Relaxed structures: BaZnOTe

In BaZnOTe, every Te atom was replaced by S or Se. Each began in the structure of BaZnOTe, and the atoms and the lattice relaxed within its symmetry.

BaZnOTe (P3m1), relaxed in PBEsol (our DFT code):
{"group": "P3m1", "cell": {"a": 4.286, "c": 6.249}, "sites": [["Ba", "1a", 0, 0, 0.0032], ["O", "1b", "1/3", "2/3", 0.1024], ["Te", "1c", "2/3", "1/3", 0.565], ["Zn", "1b", "1/3", "2/3", 0.4057]]}

BaZnOTe (P3m1), relaxed in LDA (VASP):
{"group": "P3m1", "cell": {"a": 4.248, "c": 6.152}, "sites": [["Ba", "1a", 0, 0, 0.0031], ["O", "1b", "1/3", "2/3", 0.1007], ["Te", "1c", "2/3", "1/3", 0.5656], ["Zn", "1b", "1/3", "2/3", 0.4069]]}

BaZnOTe (P3m1), relaxed in r2SCAN+rVV10 (VASP):
{"group": "P3m1", "cell": {"a": 4.319, "c": 6.25}, "sites": [["Ba", "1a", 0, 0, 0.0037], ["O", "1b", "1/3", "2/3", 0.1026], ["Te", "1c", "2/3", "1/3", 0.5637], ["Zn", "1b", "1/3", "2/3", 0.4063]]}

BaZnOTe (P3m1), relaxed in HSE06 (VASP):
{"group": "P3m1", "cell": {"a": 4.32, "c": 6.397}, "sites": [["Ba", "1a", 0, 0, 0.0025], ["O", "1b", "1/3", "2/3", 0.1058], ["Te", "1c", "2/3", "1/3", 0.5637], ["Zn", "1b", "1/3", "2/3", 0.4043]]}

BaZnOTe (P3m1), relaxed in HISS+SOC (our DFT code):
{"group": "P3m1", "cell": {"a": 4.31, "c": 6.362}, "sites": [["Ba", "1a", 0, 0, 0.0013], ["O", "1b", "1/3", "2/3", 0.1079], ["Te", "1c", "2/3", "1/3", 0.5628], ["Zn", "1b", "1/3", "2/3", 0.4043]]}

BaZnOS (P3m1), relaxed in r2SCAN (our DFT code):
{"group": "P3m1", "cell": {"a": 4.024, "c": 6.112}, "sites": [["Ba", "1a", 0, 0, 0.9646], ["O", "1b", "1/3", "2/3", 0.1201], ["S", "1c", "2/3", "1/3", 0.5621], ["Zn", "1b", "1/3", "2/3", 0.4294]]}

BaZnOS (P3m1), relaxed in PBEsol (our DFT code):
{"group": "P3m1", "cell": {"a": 3.985, "c": 6.053}, "sites": [["Ba", "1a", 0, 0, 0.9627], ["O", "1b", "1/3", "2/3", 0.1184], ["S", "1c", "2/3", "1/3", 0.5644], ["Zn", "1b", "1/3", "2/3", 0.4309]]}

BaZnOS (P3m1), relaxed in LDA (VASP):
{"group": "P3m1", "cell": {"a": 3.943, "c": 5.995}, "sites": [["Ba", "1a", 0, 0, 0.9618], ["O", "1b", "1/3", "2/3", 0.1185], ["S", "1c", "2/3", "1/3", 0.5639], ["Zn", "1b", "1/3", "2/3", 0.4321]]}

BaZnOS (P3m1), relaxed in r2SCAN+rVV10 (VASP):
{"group": "P3m1", "cell": {"a": 4.008, "c": 6.077}, "sites": [["Ba", "1a", 0, 0, 0.9638], ["O", "1b", "1/3", "2/3", 0.119], ["S", "1c", "2/3", "1/3", 0.5626], ["Zn", "1b", "1/3", "2/3", 0.4309]]}

BaZnOS (P3m1), relaxed in HISS+SOC (our DFT code):
{"group": "P3m1", "cell": {"a": 4.008, "c": 6.119}, "sites": [["Ba", "1a", 0, 0, 0.9638], ["O", "1b", "1/3", "2/3", 0.1206], ["S", "1c", "2/3", "1/3", 0.5635], ["Zn", "1b", "1/3", "2/3", 0.4284]]}

BaZnOSe (P3m1), relaxed in PBEsol (our DFT code):
{"group": "P3m1", "cell": {"a": 4.107, "c": 6.102}, "sites": [["Ba", "1a", 0, 0, 0.9772], ["O", "1b", "1/3", "2/3", 0.1117], ["Se", "1c", "2/3", "1/3", 0.5656], ["Zn", "1b", "1/3", "2/3", 0.4217]]}

BaZnOSe (P3m1), relaxed in LDA (VASP):
{"group": "P3m1", "cell": {"a": 4.068, "c": 6.028}, "sites": [["Ba", "1a", 0, 0, 0.9767], ["O", "1b", "1/3", "2/3", 0.1111], ["Se", "1c", "2/3", "1/3", 0.5655], ["Zn", "1b", "1/3", "2/3", 0.423]]}

BaZnOSe (P3m1), relaxed in r2SCAN+rVV10 (VASP):
{"group": "P3m1", "cell": {"a": 4.135, "c": 6.11}, "sites": [["Ba", "1a", 0, 0, 0.9783], ["O", "1b", "1/3", "2/3", 0.112], ["Se", "1c", "2/3", "1/3", 0.5638], ["Zn", "1b", "1/3", "2/3", 0.4222]]}

BaZnOSe (P3m1), relaxed in HSE06 (VASP):
{"group": "P3m1", "cell": {"a": 4.14, "c": 6.218}, "sites": [["Ba", "1a", 0, 0, 0.9781], ["O", "1b", "1/3", "2/3", 0.1133], ["Se", "1c", "2/3", "1/3", 0.565], ["Zn", "1b", "1/3", "2/3", 0.4199]]}

BaZnOSe (P3m1), relaxed in HISS+SOC (our DFT code):
{"group": "P3m1", "cell": {"a": 4.127, "c": 6.184}, "sites": [["Ba", "1a", 0, 0, 0.9773], ["O", "1b", "1/3", "2/3", 0.1153], ["Se", "1c", "2/3", "1/3", 0.5639], ["Zn", "1b", "1/3", "2/3", 0.4198]]}

BaZnOSe (P3m1), held on the lattice of BaZnOTe, relaxed in r2SCAN (our DFT code):
{"group": "P3m1", "cell": {"a": 4.334, "c": 6.319}, "sites": [["Ba", "1a", 0, 0, 0.9913], ["O", "1b", "1/3", "2/3", 0.1143], ["Se", "1c", "2/3", "1/3", 0.5553], ["Zn", "1b", "1/3", "2/3", 0.4154]]}

BaZnOSe (P3m1), held on the lattice of BaZnOTe, relaxed in PBEsol (our DFT code):
{"group": "P3m1", "cell": {"a": 4.286, "c": 6.249}, "sites": [["Ba", "1a", 0, 0, 0.99], ["O", "1b", "1/3", "2/3", 0.1118], ["Se", "1c", "2/3", "1/3", 0.5577], ["Zn", "1b", "1/3", "2/3", 0.4168]]}

BaZnOSe (P3m1), held on the lattice of BaZnOTe, relaxed in LDA (VASP):
{"group": "P3m1", "cell": {"a": 4.248, "c": 6.153}, "sites": [["Ba", "1a", 0, 0, 0.9885], ["O", "1b", "1/3", "2/3", 0.1107], ["Se", "1c", "2/3", "1/3", 0.5587], ["Zn", "1b", "1/3", "2/3", 0.4184]]}

BaZnOSe (P3m1), held on the lattice of BaZnOTe, relaxed in r2SCAN+rVV10 (VASP):
{"group": "P3m1", "cell": {"a": 4.319, "c": 6.249}, "sites": [["Ba", "1a", 0, 0, 0.9895], ["O", "1b", "1/3", "2/3", 0.1121], ["Se", "1c", "2/3", "1/3", 0.5575], ["Zn", "1b", "1/3", "2/3", 0.4172]]}

BaZnOSe (P3m1), held on the lattice of BaZnOTe, relaxed in HSE06 (VASP):
{"group": "P3m1", "cell": {"a": 4.32, "c": 6.398}, "sites": [["Ba", "1a", 0, 0, 0.9917], ["O", "1b", "1/3", "2/3", 0.1141], ["Se", "1c", "2/3", "1/3", 0.5558], ["Zn", "1b", "1/3", "2/3", 0.4147]]}

BaZnOSe (P3m1), held on the lattice of BaZnOTe, relaxed in HISS+SOC (our DFT code):
{"group": "P3m1", "cell": {"a": 4.31, "c": 6.362}, "sites": [["Ba", "1a", 0, 0, 0.9901], ["O", "1b", "1/3", "2/3", 0.1163], ["Se", "1c", "2/3", "1/3", 0.5554], ["Zn", "1b", "1/3", "2/3", 0.4145]]}
